Relaxed structures: GaAlO3

Films of GaAlO3 with (110) faces were cut to different thicknesses. Each has the bulk's composition, and bare surfaces. Indices refer to the conventional cell of the ordered crystal (C2/m). The in-plane lattice was held at the bulk's, and all atoms relaxed.

The (110) surface of GaAlO3 (C2/m), 5.8 Å film, relaxed in PBEsol (Quantum ESPRESSO):
20
Lattice="5.7179 0.0003 0 -1.411 6.0791 0 0 0 18.2944" pbc="T T F"
O -0.187 4.427 6.68
O 2.351 3.949 6.908
O 4.183 0.348 7.312
Ga 3.95 4.881 7.341
Al 1.2 5.371 7.304
O 1.559 0.746 7.736
Ga 1.649 2.595 7.938
Al 4.401 1.329 8.794
O 0.138 2.333 9.044
O 3.113 2.531 9.129
O 1.194 5.03 9.166
O 4.169 5.228 9.251
Al 1.317 0.153 9.501
Ga 2.658 4.966 10.357
O 4.159 0.736 10.559
O 1.535 1.134 10.983
Al 3.107 2.19 10.991
Ga 0.357 2.68 10.953
O 1.956 3.612 11.387
O 4.494 3.134 11.614

The (110) surface of GaAlO3 (C2/m), 8.7 Å film, relaxed in PBEsol (Quantum ESPRESSO):
30
Lattice="5.7179 0.0003 0 -1.411 6.0791 0 0 0 21.2015" pbc="T T F"
O 2.532 3.968 6.607
O 0.043 4.517 6.755
Al 1.526 5.379 7.104
O 4.57 0.183 7.411
Ga 4.196 4.598 7.607
Ga 2.028 2.584 7.713
O 2.152 0.716 7.924
O 3.694 2.929 8.522
Al 4.731 1.493 8.623
O 0.547 2.409 8.848
O -1.083 5.31 9.458
Al 1.868 0.122 9.624
O 1.58 4.786 9.66
O 4.09 0.972 10.217
Ga 1.073 3.127 10.554
Ga 3.234 5.174 10.647
O 1.628 1.251 10.984
O 2.727 3.516 11.541
Al 3.85 2.101 11.577
O -0.328 2.992 11.743
O 3.76 5.893 12.353
Al 0.987 0.729 12.578
O 0.613 5.373 12.679
O 3.566 1.507 13.278
Ga 2.279 5.717 13.488
Ga 0.111 3.704 13.595
O 1.148 2.039 13.79
Al 2.781 2.923 14.097
O 4.264 3.785 14.446
O 1.775 4.334 14.595

The (110) surface of GaAlO3 (C2/m), 11.6 Å film, relaxed in PBEsol (Quantum ESPRESSO):
40
Lattice="5.7179 0.0003 0 -1.411 6.0791 0 0 0 24.1085" pbc="T T F"
O 1.657 3.833 6.634
O 4.453 4.132 6.595
Al 0.244 4.813 6.827
Ga 1.577 2.19 7.52
O 4.238 0.37 7.616
O 1.565 0.304 7.664
Ga 3.234 4.678 7.868
O 2.956 2.745 8.645
O 0.208 2.522 8.728
Al 4.377 1.629 8.784
O 4.277 5.004 9.544
Al 0.084 5.866 9.463
O 1.518 4.84 9.674
Ga 1.354 2.981 10.258
O 4.276 1.189 10.523
O 1.541 1.071 10.666
Ga 3.005 5.371 10.951
O 2.793 3.459 11.544
O 0.106 3.302 11.662
Al 4.276 2.461 11.752
Al 1.442 0.502 12.356
O 4.201 5.741 12.446
O 1.514 5.584 12.564
Ga 1.302 3.672 13.157
O 4.177 1.893 13.443
O 1.442 1.775 13.586
Ga 2.953 6.062 13.851
O 2.789 4.203 14.434
Al 4.223 3.177 14.645
O 0.03 4.039 14.564
Al 1.341 1.334 15.325
O 5.51 0.441 15.38
O 2.762 0.219 15.463
Ga 1.073 4.365 16.24
O 4.153 2.66 16.445
O 1.48 2.593 16.493
Ga 4.142 0.774 16.589
Al 4.063 4.229 17.282
O -0.146 4.911 17.513
O 2.65 5.209 17.474
